Relaxed structures: CdHgSSe

In strained CdHgSSe, one Hg atom in 7 was replaced by In or Sb. All runs used one cell of 28 atoms, in which the atoms and the lattice normal to the strained plane relaxed.

CdHgSSe (R3m), under -1.5% of biaxial strain in the (0001) plane (on the ordered crystal's own axes), relaxed in PBEsol (GPAW):
{"group": "R3m", "cell": {"a": 4.174, "c": 20.978}, "sites": [["Cd", "3a", 0, 0, 0.9958], ["Hg", "3a", 0, 0, 0.5021], ["S", "3a", 0, 0, 0.8762], ["Se", "3a", 0, 0, 0.3758]]}

In substituting for Hg in CdHgSSe (R3m), under -1.5% of biaxial strain in the (0001) plane (on the ordered crystal's own axes), 1 in 7, relaxed in PBEsol (GPAW):
{"group": "R3", "cell": {"a": 11.042, "c": 21.063}, "sites": [["Cd", "3a", 0, 0, 0.4331], ["Cd", "9b", 0.0494, 0.2407, 0.0987], ["Cd", "9b", 0.1456, 0.7148, 0.4333], ["Hg", "9b", 0.0424, 0.2354, 0.5931], ["Hg", "9b", 0.1469, 0.7162, 0.9274], ["In", "3a", 0, 0, 0.9255], ["S", "3a", 0, 0, 0.5523], ["S", "9b", 0.0494, 0.2373, 0.2177], ["S", "9b", 0.1469, 0.7138, 0.5538], ["Se", "3a", 0, 0, 0.0499], ["Se", "9b", 0.0487, 0.239, 0.7192], ["Se", "9b", 0.1406, 0.7114, 0.0533]]}

Sb substituting for Hg in CdHgSSe (R3m), under -1.5% of biaxial strain in the (0001) plane (on the ordered crystal's own axes), 1 in 7, relaxed in PBEsol (GPAW):
{"group": "R3", "cell": {"a": 11.042, "c": 21.431}, "sites": [["Cd", "3a", 0, 0, 0.433], ["Cd", "9b", 0.0505, 0.2411, 0.1046], ["Cd", "9b", 0.1452, 0.7159, 0.4271], ["Hg", "9b", 0.0498, 0.2366, 0.5943], ["Hg", "9b", 0.1496, 0.7181, 0.9281], ["S", "3a", 0, 0, 0.5511], ["S", "9b", 0.0525, 0.243, 0.2212], ["S", "9b", 0.1429, 0.712, 0.5464], ["Sb", "3a", 0, 0, 0.925], ["Se", "3a", 0, 0, 0.0636], ["Se", "9b", 0.0508, 0.2442, 0.7182], ["Se", "9b", 0.1445, 0.7165, 0.0525]]}
